Relaxed structures: GaAlN2

In GaAlN2, every Al atom was replaced by Sc or In. Each began in the structure of GaAlN2, and the atoms and the lattice relaxed within its symmetry.

GaScN2 (Cm), relaxed in PBE (VASP):
{"group": "Cm", "cell": {"a": 11.845, "b": 3.388, "c": 5.987, "beta": 119.46}, "sites": [["Ga", "2a", 0.0042, 0.5, 0.1723], ["Ga", "2a", 0.2497, 0, 0.5934], ["N", "2a", 0.1866, 0, 0.8386], ["N", "2a", 0.202, 0.5, 0.3802], ["N", "2a", 0.445, 0.5, 0.2612], ["N", "2a", 0.4454, 0, 0.7997], ["Sc", "2a", 0.2421, 0.5, 0.066], ["Sc", "2a", 0.4851, 0.5, 0.6486]]}

GaScN2 (Cm), held on the lattice of GaAlN2, relaxed in PBE (VASP):
{"group": "Cm", "cell": {"a": 11.653, "b": 3.173, "c": 5.49, "beta": 118.1}, "sites": [["Ga", "2a", 0.0078, 0.5, 0.84], ["Ga", "2a", 0.2481, 0, 0.9113], ["N", "2a", 0.1842, 0, 0.5287], ["N", "2a", 0.1946, 0.5, 0.0207], ["N", "2a", 0.4323, 0, 0.0767], ["N", "2a", 0.4485, 0.5, 0.6318], ["Sc", "2a", 0.253, 0.5, 0.4302], ["Sc", "2a", 0.4914, 0.5, 0.3206]]}
